Magnetic moments of NaLi2VO4 (Pmn21)

The starting structure is that of Na3VO4 (Pmn21), with the Na on one of its sites replaced by Li.

VASP relaxed the atoms and the lattice in PBE+U, with PBE PAW potentials (Li_sv, O, Na_pv, V_pv), a 520 eV cutoff, Gaussian smearing of 0.05 eV, U = 3.25 eV on V d and 3×4×5 k-points along the computed cell's own vectors. r2SCAN was run once at that geometry, with no U, from the same starting spins. The spins are collinear and spin–orbit coupling is left out, so no moment has an orbital part. An atom's moment is the part within a sphere round it, so the atoms' moments needn't add up to the cell's.

Computing times, on virtual CPUs of a shared server
Method | k-points | Work | Runs | Total CPU time
PBE+U (VASP) | 3×4×5 | 1 cell of 16 atoms, relaxed | 3 | 15 min
r2SCAN (VASP) | 3×4×5 | 1 cell of 16 atoms, fixed geometry | 1 | 16 min
A total includes any relaxation, mostly from another method's geometry, and further runs for band edges, spin states, other properties or references, whose cells and meshes can differ.

The PBE+U formation energy is against the pure elements, each relaxed by the same method but with no U on V. It includes the fitted corrections of Wang et al. (2021) that the Materials Project uses: −0.687 eV for each O and −1.700 eV for each V. In a test on known compounds, such values lay typically 0.05 eV per atom from measured enthalpies, and over 0.18 in one case of ten. It doesn't show whether the crystal is stable against other compounds.

The crystal is orthorhombic, Pmn21 (No. 31), with a = 7.000 Å, b = 5.415 Å, c = 5.145 Å. These and the sites are of the conventional cell, and the computed one has 16 atoms.

Element | Site | Position | Spin moment in PBE+U (μB) | Spin moment in r2SCAN (μB)
Li | 4b | 0.2516, 0.6728, 0.4931 | 0.00 | 0.00
O | 2a | 0, 0.1295, 0.9348 | 0.00 | 0.00
O | 2a | 0, 0.7744, 0.3379 | 0.00 | 0.00
O | 4b | 0.2970, 0.3305, 0.3729 | 0.00 | 0.00
Na | 2a | 0, 0.1934, 0.4786 | 0.00 | 0.00
V | 2a | 0, 0.8111, 0.0008 | 0.00 | 0.00

Property | Method and value
Net spin moment of the 16-atom cell | PBE+U gives 0.00 μB, r2SCAN gives 0.01 μB
Formation energy | PBE+U gives −2.449 eV/atom
Volume | PBE+U gives 12.19 Å³ per atom

In PBE+U the state given has no atom with a moment of 0.1 μB or more, and a gap at the computed k-points. Its spins started with sizes of 3 μB on V. The crystal was first relaxed from a start with parallel spins, and one other pattern of signs was then tried at that geometry. That ended with much the same moments as the first. An order that wasn't tried may lie lower. The relaxation kept the symmetry of the atoms and their starting spins. Any distortions of under 0.02 Å were then averaged out.